Relaxed structures: Se

One point defect at a time was put into pure Se: Se vacancy (site 4 of 4); Li interstitial. The perfect cell has 32 atoms. Its lattice was held, and the atoms relaxed.

A neutral Se vacancy (site 4 of 4) in Se (P212121), 32-atom cell, relaxed in r2SCAN+D3(BJ):
31
Lattice="-6.387 7.3774 0 -6.387 -7.3774 0 6.387 0 10.8791" pbc="T T T"
Se -5.752 0.242 0.2
Se -8.859 -3.878 0.309
Se -8.058 -0.085 0.703
Se -4.741 3.876 0.697
Se -11.979 0.22 0.788
Se -1.522 -0.272 0.988
Se -5.373 -3.315 1.227
Se -4.785 -1.095 1.82
Se -4.73 5.831 2.033
Se -8.119 2.702 3.443
Se -1.744 2.449 3.489
Se -7.401 0.549 4.08
Se -0.74 0.502 4.281
Se -4.943 -3.637 4.539
Se -4.851 3.645 4.56
Se -0.86 4.208 4.775
Se -0.747 -3.247 4.991
Se -3.723 -0.495 6.034
Se 2.426 -0.195 6.115
Se -8.02 0.239 6.296
Se -1.481 0.148 6.471
Se -4.22 -3.839 6.743
Se -4.039 3.159 6.684
Se -4.867 1.083 7.349
Se 1.517 1.417 7.538
Se -1.491 4.995 8.744
Se -1.89 -2.91 9.141
Se -2.54 -0.654 9.517
Se 4.135 -0.354 9.664
Se 1.647 -3.649 9.91
Se -2.397 3.324 10.09

A neutral Se vacancy (site 4 of 4) in Se (P212121), 32-atom cell, relaxed in rVV10:
31
Lattice="-6.2785 7.3237 0 -6.2785 -7.3237 0 6.2785 0 10.8778" pbc="T T T"
Se -5.485 0.22 0.133
Se -8.487 -3.87 0.302
Se -7.88 -0.073 0.65
Se -11.646 0.294 0.807
Se -4.543 3.775 0.79
Se -1.468 -0.255 0.987
Se -5.131 -3.37 1.358
Se -4.6 -1.033 1.921
Se -4.512 5.814 2.111
Se -8.129 2.726 3.327
Se -1.909 2.495 3.447
Se -7.331 0.534 3.963
Se -0.818 0.503 4.185
Se -4.913 -3.613 4.594
Se -4.835 3.63 4.565
Se -0.987 4.286 4.779
Se -0.902 -3.129 4.948
Se -3.833 -0.553 6.07
Se 2.254 -0.326 6.106
Se -7.928 0.224 6.248
Se -1.515 0.143 6.458
Se -4.042 3.182 6.765
Se -4.219 -3.845 6.871
Se -4.941 1.076 7.462
Se 1.336 1.293 7.617
Se -1.331 4.997 8.631
Se -1.748 -2.958 9.025
Se -2.486 -0.645 9.41
Se 4.117 -0.256 9.597
Se 1.737 -3.683 9.98
Se -2.101 3.3 10.094

A neutral Li interstitial in Se (P212121), 32-atom cell, spin-polarized, relaxed in r2SCAN+D3(BJ):
33
Lattice="-6.387 7.3774 0 -6.387 -7.3774 0 6.387 0 10.8791" pbc="T T T"
Se -11.71 -0.013 0.397
Se -5.518 0.235 0.627
Se -1.31 -0.267 0.833
Se -7.807 -0.334 0.938
Se -5.135 -3.407 1.387
Se -5.14 3.831 1.587
Li -7.766 4.433 1.588
Se -4.435 -1.248 2.087
Se -4.548 6.122 2.158
Se -8.808 2.318 3.293
Se -1.958 2.462 3.518
Se -7.146 0.904 4.044
Se -1.938 -2.83 4.07
Se -0.834 0.518 4.202
Se -5.823 4.161 4.74
Se -5.416 -3.256 4.837
Se -1.36 4.017 5.155
Se 2.799 -0.404 5.888
Se -3.869 -0.259 6.106
Se -7.767 0.334 6.278
Se -1.559 0.171 6.4
Se -4.475 3.599 6.636
Se -4.399 -4.104 6.791
Se 1.553 1.045 7.272
Se -4.813 1.415 7.451
Se -1.31 4.857 8.742
Se -1.415 -2.766 8.854
Se 4.271 -0.467 9.527
Se -2.125 -0.653 9.627
Se 1.786 -3.58 10.022
Se -2.261 3.252 10.171
Se 1.692 3.656 10.165
Se -2.391 -4.278 10.335

A neutral Li interstitial in Se (P212121), 32-atom cell, spin-polarized, relaxed in rVV10:
33
Lattice="-6.2785 7.3237 0 -6.2785 -7.3237 0 6.2785 0 10.8778" pbc="T T T"
Se -11.461 0.221 0.511
Se -5.339 0.391 0.575
Se -7.681 -0.267 0.822
Se -1.334 -0.229 0.908
Se -5.022 -3.38 1.439
Li -7.621 4.383 1.51
Se -4.987 3.864 1.631
Se -4.285 -1.155 2.099
Se -4.319 6.187 2.226
Se -8.795 2.125 3.269
Se -2.167 2.423 3.481
Se -7.023 0.826 4.019
Se -1.874 -2.822 4.07
Se -0.763 0.561 4.112
Se -5.867 4.078 4.6
Se -5.59 -3.062 4.779
Se -1.69 3.946 5.251
Se 2.615 -0.388 5.987
Se -3.727 -0.465 6.119
Se -7.636 0.228 6.36
Se -1.379 0.184 6.403
Se -4.405 -3.826 6.749
Se -4.478 3.366 6.831
Se 1.482 1.221 7.391
Se -4.747 1.131 7.61
Se -1.124 4.823 8.722
Se -1.185 -2.841 8.757
Se -2.058 -0.688 9.447
Se 4.231 -0.418 9.487
Se 1.76 -3.572 9.967
Se -2.116 3.137 10.139
Se 1.745 3.664 10.099
Se -2.211 -4.328 10.332
